Relaxed structures: TeSe5

In TeSe5, one Se atom in 20 (site 3 of 3) was replaced by As or I. All runs used one cell of 24 atoms, in which the atoms and the lattice relaxed.

TeSe5 (C2), relaxed in PBE+D3(BJ) (Quantum ESPRESSO):
{"group": "C2", "cell": {"a": 7.142, "b": 4.062, "c": 10.549, "beta": 90.73}, "sites": [["Se", "2a", 0, 0.2315, 0], ["Se", "4c", 0.1225, 0.8622, 0.8395], ["Se", "4c", 0.1262, 0.8737, 0.3245], ["Te", "2b", 0, 0.2967, 0.5]]}

I substituting for Se (site 3 of 3) in TeSe5 (C2), 1 in 20, relaxed in PBE+D3(BJ) (Quantum ESPRESSO):
24
Lattice="0 -8.2753 0 -7.0723 4.1377 0.0058 0.0265 4.1377 -10.6195" pbc="T T T"
Se -0.001 3.212 -10.582
Se -2.648 -1.585 -8.884
Se -6.177 4.705 -8.908
Se -6.261 0.573 -8.848
Se -2.52 2.874 -8.692
Se -4.41 -1.59 -7.167
Se -0.851 0.511 -7.179
Se -0.948 -3.615 -7.113
Se -4.36 2.651 -7.134
Te 0.013 -5.469 -5.31
Te -3.547 -3.307 -5.275
Te 0.013 -1.313 -5.31
Te -3.499 0.83 -5.338
Se -2.686 -1.487 -3.48
Se -6.098 0.522 -3.501
Se -2.636 2.548 -3.447
Se -6.195 4.649 -3.434
Se -4.526 -1.264 -1.922
Se -0.785 -3.565 -1.766
Se -0.869 0.567 -1.706
Se -4.398 2.552 -1.73
I -3.536 -3.105 0.003
Se -7.045 -0.925 -0.031
Se -3.536 1.031 0.003
